Crystal record: Ba3MgCd2O6 (C2)

This crystal was modelled from BaMgO2 (P3121) by replacing 66.7% of the Mg by Cd in an ordered pattern.

The geometry is from HSE06 (420 eV cutoff) under symmetry constraints. Values from r2SCAN and the machine-learned potential MACE-MPA-0+D3(BJ) follow a separate relaxation.

Computing times, on virtual CPUs of a shared AMD EPYC server
Method | k-points | One run
HSE06 | 5×5×4 | 2.1 min on 4 CPUs
r2SCAN | 5×5×4 | 2 min on 1 CPU
CAM-B3LYP | 3×3×3 | 1.8 min on 1 CPU
MACE-MPA-0+D3(BJ) | n/a | under 1 s on 1 CPU
One run is the wall time to compute the 12-atom cell from scratch, at fixed geometry with those k-points, plus any analysis of its bands, orbitals and charges, which differs between methods. Semilocal runs correct the energies, forces and stresses of CAM-B3LYP for a coarse k-mesh, and a single run's time leaves them out.

The crystal is monoclinic (C2). Its primitive cell in POSCAR format:
Ba3MgCd2O6
1.0
6.0032 -0.0738 -0.0651
-3.0655 5.3096 0
-0.0746 -0.0431 7.0538
O Cd Mg Ba
6 2 1 3
Direct
0.0916 0.6592 0.9598
0.304 0.403 0.2625
0.5868 0.9137 0.6116
0.696 0.0991 0.0708
0.4132 0.3269 0.7217
0.9084 0.5676 0.3735
0.3956 0.0015 0.8435
0.6044 0.6059 0.4898
0 0.4087 0.1667
0.3497 0.0057 0.3304
0 0.3527 0.6667
0.6503 0.656 0.0029

Band gap (eV): HSE06 gives 3.45, r2SCAN gives 2.52
Formation energy (eV/atom): HSE06 gives −2.085, r2SCAN gives −2.262, MACE-MPA-0+D3(BJ) gives −2.215
Volume per atom (Å³): HSE06 gives 18.60, r2SCAN gives 18.60, MACE-MPA-0+D3(BJ) gives 18.95
Bulk modulus (GPa): MACE-MPA-0+D3(BJ) gives 71
Harmonic-mean electron mass (m_e): r2SCAN gives 0.451

In HSE06 the gap is indirect. CAM-B3LYP typically makes a semiconductor's gap 2.5 eV too wide. The hybrid CAM-B3LYP in a DFT program disagrees on the band gap, giving 6.43 eV.

At 0 K, HSE06 finds no imaginary vibration at the zone centre. Its HSE06 energy of mixing from BaMgO2 and BaCdO2 in the P3121 structure is +4 meV/atom.